Relaxed structures: InSe

In a sheet of InSe, every Se atom was replaced by S or Te. Each began in the structure of InSe, and the atoms and the in-plane lattice relaxed within its symmetry.

A sheet of InTe, held on the lattice of InSe, relaxed in PBEsol (VASP):
4
Lattice="3.9967 0 0 -1.9984 3.4613 0 0 0 18.3719" pbc="T T F"
Te 1.998 1.154 6.262
In 0 2.308 7.811
In 0 2.308 10.561
Te 1.998 1.154 12.11
